Magnetic moments of GdMoO4F (P21/c)

The starting structure is Materials Project mp-555179.

VASP relaxed the atoms and the lattice in PBE+U, with PBE PAW potentials (O, F, Mo_pv, Gd), a 520 eV cutoff, Gaussian smearing of 0.05 eV, U = 4.38 eV on Mo d, U = 6 eV on Gd f and 5×2×4 k-points along the computed cell's own vectors. The spins are collinear and spin–orbit coupling is left out, so no moment has an orbital part. An atom's moment is the part within a sphere round it, so the atoms' moments needn't add up to the cell's. In a test, a search of spin orders like the one below ended with antiparallel spins for three in four known antiferromagnets, and with parallel ones for seven in eight ferromagnets.

Computing times, on virtual CPUs of a shared server
Method | k-points | Work | Runs | Total CPU time
PBE+U (VASP) | 5×2×4 | 1 cell of 28 atoms, relaxed | 4 | 25 h
A total includes any relaxation, mostly from another method's geometry, and further runs for band edges, spin states, other properties or references, whose cells and meshes can differ.

The PBE+U formation energy is against the pure elements, each relaxed by the same method but with no U on Mo. It includes the fitted corrections of Wang et al. (2021) that the Materials Project uses: −0.687 eV for each O, −0.462 eV for each F and −3.202 eV for each Mo. In a test on known compounds, such values lay typically 0.05 eV per atom from measured enthalpies, and over 0.18 in one case of ten. It doesn't show whether the crystal is stable against other compounds.

The crystal is monoclinic (P21/c). Its 28-atom cell in extended XYZ format, in Å:
28
Lattice="5.3093 0 -0.0023 0 12.5398 0 -2.6571 0 6.2731" pbc="T T T"
O 1.662 4.362 5.731
O 0.191 0.837 3.387
O 0.476 2.839 1.284
O 3.505 9.109 1.851
O -0.853 3.431 4.42
O 3.506 7.141 4.175
O -2.182 0.871 5.233
O 1.519 5.432 0.25
O 2.462 11.702 2.884
O 4.834 11.669 1.038
O -0.854 5.399 2.096
O 2.99 1.908 2.594
O 2.176 9.701 4.987
O 1.133 7.107 6.02
O -0.338 10.632 3.676
O 0.99 8.178 0.54
F 1.678 5.037 2.91
F 2.303 11.307 0.224
F 0.349 1.233 6.047
F 0.974 7.502 3.361
Mo 0.074 4.481 0.821
Mo 3.907 10.751 2.313
Mo 2.578 8.058 5.45
Mo -1.254 1.789 3.957
Gd 2.6 6.931 1.876
Gd 1.271 11.879 5.012
Gd 1.381 0.661 1.259
Gd 0.052 5.609 4.395

Spin moments in μB, in the same order of atoms:
PBE+U: 0.00 −0.01 0.00 0.00 0.00 −0.01 −0.01 −0.01 −0.01 −0.01 −0.01 0.00 0.00 −0.01 0.00 0.00 −0.01 −0.01 −0.01 −0.01 0.00 0.00 0.00 0.00 6.84 6.84 6.84 6.84

Property | Method and value
Net spin moment of the 28-atom cell | PBE+U gives 28.00 μB
Formation energy | PBE+U gives −3.020 eV/atom
Volume | PBE+U gives 14.91 Å³ per atom

In PBE+U the state given has parallel spins, and a gap at the computed k-points. Its spins started with sizes of 1 μB on Mo and 7 μB on Gd. The crystal was first relaxed from a start with parallel spins, and two other patterns of signs were then tried at that geometry. The first state is the one given. The nearest other had antiparallel spins that cancel, and lay within 1 meV per atom of Gd of it, above or below. So small a difference leaves the true order open. The relaxation kept the symmetry of the atoms and their starting spins. Any distortions of under 0.02 Å were then averaged out.